Relaxed structures: SrPdO2

Biaxial strain was applied to SrPdO2 in the (100) plane. Positive strain is tensile. The atoms and the rest of the lattice relaxed, so that the only stress is the imposed one.

SrPdO2 (P4/mmm), -1% biaxial strain in the (100) plane, relaxed in PBEsol (Quantum ESPRESSO):
{"group": "Pmmm", "cell": {"a": 3.356, "b": 4.003, "c": 4.07}, "sites": [["O", "1c", 0, 0, 0.5], ["O", "1e", 0, 0.5, 0], ["Pd", "1g", 0, 0.5, 0.5], ["Sr", "1b", 0.5, 0, 0]]}

SrPdO2 (P4/mmm), +1% biaxial strain in the (100) plane, relaxed in PBEsol (Quantum ESPRESSO):
{"group": "Pmmm", "cell": {"a": 3.424, "b": 4.018, "c": 4.084}, "sites": [["O", "1c", 0, 0, 0.5], ["O", "1e", 0, 0.5, 0], ["Pd", "1g", 0, 0.5, 0.5], ["Sr", "1b", 0.5, 0, 0]]}

SrPdO2 (P4/mmm), +2% biaxial strain in the (100) plane, relaxed in PBEsol (Quantum ESPRESSO):
{"group": "Pmmm", "cell": {"a": 3.458, "b": 3.996, "c": 4.125}, "sites": [["O", "1c", 0, 0, 0.5], ["O", "1e", 0, 0.5, 0], ["Pd", "1g", 0, 0.5, 0.5], ["Sr", "1b", 0.5, 0, 0]]}

SrPdO2 (P4/mmm), +2% biaxial strain in the (100) plane, other dimensions held, relaxed in PBEsol (Quantum ESPRESSO):
{"group": "Pmmm", "cell": {"a": 3.458, "b": 4.044, "c": 4.125}, "sites": [["O", "1c", 0, 0, 0.5], ["O", "1e", 0, 0.5, 0], ["Pd", "1g", 0, 0.5, 0.5], ["Sr", "1b", 0.5, 0, 0]]}
